Relaxed structures from a DFT study of Cl on S's site in MoS2 (R3m)

They can include metastable forms and reference structures, such as a clean host or a free molecule. Learned potentials proposed many of the starting structures, and made any amorphous part.

A periodic cell (ClMo16S31, charge +1), relaxed in HSE06:
48
Lattice="6.3508 -3.6667 -6.1949 0 7.3333 -6.1949 6.3508 3.6667 6.1949" pbc="T T T"
S 4.781 0.913 -7.734
S 7.926 0.911 -7.734
S 3.181 3.683 -7.736
S 6.352 3.667 -7.695
S 9.523 3.682 -7.735
S 1.586 6.417 -7.735
S 4.752 6.407 -7.734
S 7.952 6.407 -7.734
Mo 3.189 1.839 -6.204
Mo 6.354 1.811 -6.189
Mo 9.517 1.839 -6.203
Mo 4.746 4.592 -6.19
Mo 7.959 4.593 -6.19
Mo 6.352 7.32 -6.204
S 6.352 -1.84 -4.659
S 4.759 0.901 -4.665
S 7.946 0.9 -4.662
S 3.164 3.667 -4.662
S 9.542 3.667 -4.661
S 1.584 6.418 -4.658
S 4.756 6.427 -4.662
S 7.95 6.429 -4.663
S 11.121 6.418 -4.659
Cl 6.352 3.666 -4.603
S 0.003 1.829 -1.542
S 3.174 1.83 -1.542
S 6.352 1.829 -1.539
S 9.531 1.831 -1.544
S 4.76 4.587 -1.538
S 7.944 4.587 -1.539
S 6.352 7.337 -1.541
S 4.768 10.083 -1.54
Mo 0.002 -0.002 -0.003
Mo 3.172 -0.001 -0.002
Mo 9.534 -0.001 -0.003
Mo 1.589 2.741 -0.003
Mo 4.761 2.747 -0.007
Mo 7.945 2.747 -0.008
Mo 11.118 2.742 -0.004
Mo 6.354 5.503 -0.005
Mo 4.769 8.251 -0.002
Mo 7.937 8.251 -0.002
S 3.178 1.833 1.532
S 6.354 1.83 1.524
S 9.529 1.834 1.531
S 4.761 4.585 1.526
S 7.946 4.584 1.525
S 6.354 7.332 1.533

A periodic cell (ClMo16S31, net moment 1 μB), relaxed in HSE06:
48
Lattice="6.3508 -3.6667 -6.1949 0 7.3333 -6.1949 6.3508 3.6667 6.1949" pbc="T T T"
S 3.183 3.671 -7.731
S 6.354 3.653 -7.688
S 9.524 3.671 -7.731
S 1.592 6.409 -7.739
S 4.76 6.396 -7.735
S 7.948 6.395 -7.734
Mo 6.361 1.752 -6.27
Mo 4.741 4.597 -6.183
Mo 7.967 4.594 -6.182
Mo 6.355 7.316 -6.203
S 6.355 -1.837 -4.683
S 4.774 0.904 -4.689
S 7.94 0.903 -4.685
S 3.16 3.652 -4.665
S 9.549 3.652 -4.665
S 1.586 6.414 -4.667
S 4.757 6.432 -4.66
S 7.953 6.431 -4.661
S 11.123 6.413 -4.667
Cl 6.355 3.752 -4.519
S 3.185 1.819 -1.554
S 9.524 1.82 -1.555
S 1.614 4.557 -1.573
S 11.096 4.56 -1.571
S 6.355 1.817 -1.545
S 4.768 4.574 -1.547
S 7.941 4.575 -1.547
S 6.354 7.33 -1.542
S 4.765 10.075 -1.545
Mo 3.179 -0.005 -0.008
Mo 9.531 -0.005 -0.008
Mo 1.599 2.737 -0.022
Mo 4.768 2.739 -0.015
Mo 7.944 2.739 -0.015
Mo 11.112 2.737 -0.022
Mo 3.19 5.495 -0.012
Mo 6.355 5.49 -0.012
Mo 9.52 5.497 -0.012
Mo 4.768 8.246 -0.005
Mo 7.941 8.247 -0.005
Mo 6.355 10.99 -0.014
S 3.18 1.829 1.522
S 6.355 1.823 1.52
S 9.531 1.83 1.522
S 4.77 4.571 1.524
S 7.94 4.571 1.524
S 6.355 7.323 1.525
S 6.355 5.487 4.644

A periodic cell (ClMo16S31, charge -1, net moment 2 μB), relaxed in HSE06:
48
Lattice="6.3508 -3.6667 -6.1949 0 7.3333 -6.1949 6.3508 3.6667 6.1949" pbc="T T T"
S 6.353 -1.835 -7.733
S 6.351 3.68 -7.677
S 1.589 6.415 -7.734
S 11.115 6.414 -7.734
Mo 6.358 1.772 -6.222
Mo 4.676 4.608 -6.216
Mo 8.027 4.602 -6.214
S 6.353 -1.836 -4.67
S 4.762 0.906 -4.672
S 7.947 0.905 -4.669
S 3.148 3.655 -4.659
S 9.558 3.654 -4.658
S 1.586 6.415 -4.668
S 4.751 6.431 -4.67
S 7.954 6.429 -4.672
S 11.12 6.414 -4.668
Cl 6.353 3.685 -4.502
S 4.762 -0.898 -1.538
S 7.941 -0.901 -1.536
S 3.181 1.835 -1.543
S 6.353 1.838 -1.538
S 9.525 1.835 -1.542
S 1.601 4.574 -1.547
S 4.77 4.577 -1.54
S 7.936 4.577 -1.54
S 11.105 4.577 -1.545
S 3.203 7.325 -1.548
S 6.352 7.327 -1.542
S 9.5 7.325 -1.548
Mo 3.172 0.008 -0.004
Mo 6.352 0.02 0.003
Mo 9.534 0.006 -0.004
Mo 1.595 2.745 -0.005
Mo 11.112 2.745 -0.006
Mo 4.77 2.751 -0.004
Mo 7.936 2.751 -0.004
Mo 3.194 5.492 -0.002
Mo 6.353 5.492 -0.005
Mo 9.511 5.494 -0.002
Mo 4.776 8.244 -0.004
Mo 7.929 8.244 -0.004
S 3.181 1.836 1.532
S 6.353 1.841 1.535
S 9.526 1.836 1.532
S 4.772 4.577 1.535
S 7.934 4.577 1.535
S 6.353 7.326 1.531
Mo 6.352 3.663 6.187

A periodic cell (ClMo16S31, charge -1), relaxed in HSE06:
48
Lattice="6.3508 -3.6667 -6.1949 0 7.3333 -6.1949 6.3508 3.6667 6.1949" pbc="T T T"
S 3.21 3.67 -7.715
S 6.351 3.668 -7.697
S 9.49 3.669 -7.716
S 4.767 6.382 -7.716
S 7.936 6.38 -7.715
Mo 6.366 1.735 -6.386
Mo 1.6 4.569 -6.192
Mo 11.103 4.569 -6.193
Mo 3.171 7.323 -6.201
Mo 6.353 7.327 -6.194
Mo 9.535 7.324 -6.202
Mo 4.777 4.59 -6.143
Mo 7.921 4.586 -6.144
S 6.352 -1.841 -4.708
S 4.827 0.921 -4.728
S 7.888 0.919 -4.722
S 3.173 3.622 -4.665
S 9.53 3.619 -4.667
S 1.584 6.404 -4.663
S 7.955 6.45 -4.653
S 11.119 6.403 -4.664
S 4.75 6.451 -4.651
Cl 6.35 3.965 -4.339
S 3.193 1.799 -1.565
S 6.354 1.809 -1.552
S 9.514 1.802 -1.565
S 1.63 4.517 -1.629
S 11.08 4.527 -1.622
S 4.761 4.566 -1.547
S 7.948 4.568 -1.544
S 6.351 7.324 -1.53
S 4.756 10.056 -1.543
S 7.947 10.056 -1.543
Mo 1.599 2.725 -0.048
Mo 4.767 2.729 -0.021
Mo 7.941 2.73 -0.02
Mo 11.109 2.727 -0.048
Mo 3.156 5.466 -0.033
Mo 6.354 5.476 -0.015
Mo 9.548 5.473 -0.028
Mo 6.352 10.969 -0.02
S 3.171 1.832 1.515
S 6.353 1.831 1.525
S 9.537 1.833 1.515
S 4.751 4.565 1.507
S 7.954 4.565 1.51
S 6.351 7.31 1.521
S 6.352 5.457 4.632

A periodic cell (ClMo16S31, charge +1), relaxed in DD-RSH-CAM:
48
Lattice="6.3508 -3.6667 -6.1949 0 7.3333 -6.1949 6.3508 3.6667 6.1949" pbc="T T T"
S 4.781 0.913 -7.734
S 7.926 0.911 -7.733
S 3.181 3.683 -7.735
S 6.352 3.667 -7.695
S 9.523 3.682 -7.734
S 1.586 6.417 -7.735
S 4.752 6.407 -7.733
S 7.952 6.407 -7.734
Mo 3.189 1.839 -6.204
Mo 6.354 1.811 -6.189
Mo 9.517 1.839 -6.203
Mo 4.746 4.592 -6.19
Mo 7.96 4.593 -6.19
Mo 6.352 7.32 -6.204
S 6.352 -1.84 -4.66
S 4.759 0.901 -4.665
S 7.946 0.9 -4.663
S 3.164 3.667 -4.662
S 9.542 3.667 -4.662
S 1.584 6.418 -4.659
S 4.756 6.427 -4.663
S 7.95 6.429 -4.664
S 11.121 6.418 -4.659
Cl 6.352 3.666 -4.603
S 0.003 1.829 -1.542
S 3.174 1.83 -1.542
S 6.352 1.829 -1.538
S 9.531 1.831 -1.543
S 4.76 4.587 -1.537
S 7.944 4.587 -1.539
S 6.352 7.337 -1.54
S 4.768 10.083 -1.54
Mo 0.002 -0.002 -0.003
Mo 3.172 -0.001 -0.002
Mo 9.534 -0.001 -0.003
Mo 1.589 2.741 -0.003
Mo 4.761 2.747 -0.007
Mo 7.945 2.747 -0.008
Mo 11.118 2.742 -0.004
Mo 6.354 5.503 -0.005
Mo 4.769 8.251 -0.002
Mo 7.937 8.251 -0.002
S 3.178 1.833 1.532
S 6.354 1.83 1.524
S 9.529 1.834 1.53
S 4.761 4.585 1.526
S 7.946 4.584 1.525
S 6.354 7.332 1.532

A periodic cell (ClMo16S31, net moment 1 μB), relaxed in DD-RSH-CAM:
48
Lattice="6.3508 -3.6667 -6.1949 0 7.3333 -6.1949 6.3508 3.6667 6.1949" pbc="T T T"
S 3.183 3.672 -7.73
S 6.353 3.653 -7.687
S 9.524 3.672 -7.73
S 1.592 6.409 -7.739
S 4.759 6.396 -7.735
S 7.949 6.394 -7.734
Mo 6.361 1.752 -6.269
Mo 4.741 4.597 -6.183
Mo 7.967 4.594 -6.182
Mo 6.355 7.315 -6.203
S 6.355 -1.837 -4.684
S 4.774 0.904 -4.689
S 7.94 0.903 -4.686
S 3.159 3.652 -4.666
S 9.549 3.652 -4.666
S 1.586 6.414 -4.667
S 4.757 6.432 -4.66
S 7.953 6.431 -4.661
S 11.123 6.414 -4.667
Cl 6.355 3.752 -4.521
S 3.185 1.819 -1.554
S 9.524 1.82 -1.554
S 1.614 4.557 -1.572
S 11.096 4.56 -1.571
S 6.355 1.816 -1.544
S 4.768 4.574 -1.547
S 7.941 4.575 -1.547
S 6.354 7.33 -1.541
S 4.766 10.076 -1.544
Mo 3.179 -0.005 -0.007
Mo 9.532 -0.005 -0.008
Mo 1.599 2.737 -0.021
Mo 4.768 2.738 -0.015
Mo 7.943 2.739 -0.015
Mo 11.112 2.737 -0.022
Mo 3.19 5.496 -0.012
Mo 6.355 5.489 -0.013
Mo 9.52 5.497 -0.012
Mo 4.769 8.246 -0.005
Mo 7.941 8.247 -0.005
Mo 6.355 10.991 -0.014
S 3.18 1.829 1.522
S 6.355 1.823 1.519
S 9.531 1.83 1.521
S 4.77 4.571 1.524
S 7.94 4.571 1.523
S 6.355 7.323 1.524
S 6.355 5.487 4.644

A periodic cell (ClMo16S31, charge -1, net moment 2 μB), relaxed in DD-RSH-CAM:
48
Lattice="6.3508 -3.6667 -6.1949 0 7.3333 -6.1949 6.3508 3.6667 6.1949" pbc="T T T"
S 6.353 -1.835 -7.732
S 6.351 3.68 -7.676
S 1.589 6.415 -7.733
S 11.115 6.415 -7.733
Mo 6.358 1.772 -6.222
Mo 4.677 4.608 -6.216
Mo 8.026 4.603 -6.214
S 6.353 -1.836 -4.671
S 4.762 0.906 -4.672
S 7.947 0.905 -4.67
S 3.148 3.655 -4.659
S 9.558 3.654 -4.658
S 1.585 6.415 -4.668
S 4.751 6.431 -4.67
S 7.954 6.429 -4.672
S 11.12 6.415 -4.668
Cl 6.353 3.685 -4.503
S 4.762 -0.897 -1.539
S 7.941 -0.9 -1.537
S 3.181 1.835 -1.542
S 6.353 1.838 -1.538
S 9.525 1.835 -1.542
S 1.601 4.574 -1.547
S 4.769 4.577 -1.54
S 7.936 4.577 -1.54
S 11.105 4.576 -1.545
S 3.203 7.326 -1.548
S 6.352 7.327 -1.541
S 9.5 7.325 -1.548
Mo 3.171 0.007 -0.004
Mo 6.352 0.019 0.003
Mo 9.534 0.006 -0.004
Mo 1.595 2.745 -0.005
Mo 11.112 2.745 -0.006
Mo 4.771 2.751 -0.005
Mo 7.936 2.751 -0.005
Mo 3.194 5.492 -0.002
Mo 6.353 5.491 -0.005
Mo 9.511 5.493 -0.002
Mo 4.776 8.244 -0.004
Mo 7.929 8.245 -0.004
S 3.181 1.836 1.532
S 6.353 1.84 1.534
S 9.526 1.836 1.531
S 4.772 4.577 1.534
S 7.935 4.577 1.534
S 6.353 7.326 1.531
Mo 6.353 3.663 6.187

A periodic cell (ClMo16S31, charge -1), relaxed in DD-RSH-CAM:
48
Lattice="6.3508 -3.6667 -6.1949 0 7.3333 -6.1949 6.3508 3.6667 6.1949" pbc="T T T"
S 3.21 3.671 -7.715
S 6.351 3.668 -7.697
S 9.491 3.671 -7.716
S 4.767 6.38 -7.715
S 7.936 6.379 -7.715
Mo 6.365 1.736 -6.384
Mo 1.599 4.569 -6.192
Mo 11.104 4.57 -6.193
Mo 3.171 7.322 -6.201
Mo 6.353 7.325 -6.194
Mo 9.535 7.323 -6.202
Mo 4.778 4.589 -6.143
Mo 7.921 4.584 -6.144
S 6.352 -1.841 -4.709
S 4.828 0.921 -4.728
S 7.888 0.919 -4.723
S 3.172 3.623 -4.665
S 9.531 3.62 -4.667
S 1.584 6.404 -4.663
S 7.955 6.448 -4.653
S 11.12 6.404 -4.664
S 4.75 6.45 -4.651
Cl 6.35 3.964 -4.34
S 3.192 1.799 -1.565
S 6.354 1.809 -1.551
S 9.514 1.802 -1.565
S 1.627 4.517 -1.629
S 11.081 4.527 -1.622
S 4.76 4.567 -1.546
S 7.949 4.569 -1.544
S 6.351 7.324 -1.531
S 4.756 10.056 -1.543
S 7.947 10.056 -1.542
Mo 1.599 2.726 -0.048
Mo 4.767 2.729 -0.021
Mo 7.941 2.73 -0.02
Mo 11.109 2.727 -0.048
Mo 3.153 5.468 -0.034
Mo 6.354 5.476 -0.016
Mo 9.55 5.474 -0.029
Mo 6.352 10.97 -0.02
S 3.171 1.832 1.514
S 6.353 1.83 1.525
S 9.537 1.833 1.514
S 4.75 4.566 1.506
S 7.955 4.566 1.509
S 6.351 7.31 1.521
S 6.352 5.457 4.632

A periodic cell (ClMo16S31, atomic moments summing to 0.9 μB), relaxed in r2SCAN+rVV10:
48
Lattice="6.3508 -3.6667 -6.1949 0 7.3333 -6.1949 6.3508 3.6667 6.1949" pbc="T T T"
S 7.916 0.918 -7.759
S 9.506 3.682 -7.754
S 7.937 6.409 -7.752
S 4.768 0.919 -7.75
S 6.341 3.671 -7.711
Mo 4.698 4.61 -6.271
Mo 7.93 -0.919 -6.203
Mo 6.356 1.808 -6.186
Mo 9.508 1.837 -6.205
Mo 7.954 4.593 -6.181
S 4.745 0.909 -4.65
S 3.166 3.673 -4.664
S 1.582 6.414 -4.662
S 4.748 6.409 -4.67
S 6.343 -1.84 -4.646
S 7.943 0.898 -4.638
S 9.538 3.664 -4.643
S 7.935 6.433 -4.645
S 11.113 6.417 -4.649
Cl 6.419 3.622 -4.487
S 4.749 -0.895 -1.587
S 11.103 -0.915 -1.562
S 3.162 1.842 -1.573
S 6.341 1.834 -1.566
S 9.517 1.836 -1.562
S 4.746 4.589 -1.564
S 7.928 4.585 -1.569
S 6.332 7.333 -1.573
S 9.495 7.328 -1.589
Mo 3.165 0.006 -0.022
Mo 6.349 0.001 -0.012
Mo 9.522 0.001 -0.005
Mo 11.109 2.747 -0.005
Mo 4.752 2.75 -0.015
Mo 7.924 2.755 -0.013
Mo 6.341 5.501 -0.013
Mo 9.513 5.496 -0.014
Mo 4.76 8.247 -0.009
Mo 7.922 8.247 -0.023
S 3.169 1.831 1.542
S 6.338 1.834 1.541
S 9.512 1.839 1.544
S 4.752 4.584 1.54
S 7.928 4.587 1.544
S 6.349 7.331 1.543
S 7.925 2.753 4.621
S 6.34 5.503 4.63
Mo 6.344 3.667 6.181
